Crystal record: Si8C2Sn3Ge3 (C2)

This crystal was derived from Si4CGe3 (Pmm2; itself made from SiGe by substitution) by replacing 50% of the Ge by Sn in an ordered pattern.

Structure relaxed by r2SCAN in the program VASP. Relaxed separately: PBEsol (GPAW) and the machine-learned potential PET-OMAD-S.

Computing times, on virtual CPUs of a shared Intel Xeon server
Method | k-points | One run
r2SCAN (VASP) | 5×5×4 | not given
r2SCAN (GPAW) | 5×5×4 | 20 min on 8 CPUs
PBEsol (GPAW) | 5×5×4 | 2.6 min on 8 CPUs
HLE17 (VASP) | 5×5×4 | not given
HSE06 (VASP) | 6×6×4 | not given
PET-OMAD-S | n/a | under 1 s on 1 CPU
One run is the wall time to compute the 16-atom cell from scratch, at fixed geometry with those k-points, plus any analysis of its bands, orbitals and charges, which differs between methods. HSE06 (VASP) takes its exact exchange from every second k-point along each axis.

The formation energy's elemental references include diamond-cubic C. The density of states is a broadened average over interpolated bands, and can be 20% or more from the value at the Fermi level itself.

The crystal is monoclinic, C2 (No. 5), with a = 7.635 Å, b = 10.801 Å, c = 7.726 Å, β = 90.1°. Its sites are C 2b (0, 0.3814, 1/2), 2b (0, 0.8806, 1/2); Si 4c (0.238, 0.2335, 0.024), 4c (0.011, 0.4817, 0.709), 4c (0.011, 0.9867, 0.302), 4c (0.254, 0.2896, 0.497); Sn 4c (0.251, 0.1270, 0.735), 2a (0, 0.8770, 0); Ge 4c (0.251, 0.1253, 0.287), 2a (0, 0.3735, 0).

Property | r2SCAN | PBEsol | PET-OMAD-S
Formation energy (eV/atom) | 0.303 | 0.285 | 0.258
Volume per atom (Å³) | 19.91 | 19.74 | 19.59
Bulk modulus (GPa) | n/a | n/a | 81
Density of states within 0.4 eV of E_F (states/eV per atom) | 0.09 | 0.14 | n/a

It has no band gap in r2SCAN. It has none in HSE06 either. The tight-binding model GFN1-xTB has no result, as it failed a test of convergence.

At 0 K, PET-OMAD-S finds no imaginary vibration in a supercell of 64 atoms. In r2SCAN it is unstable against its elements.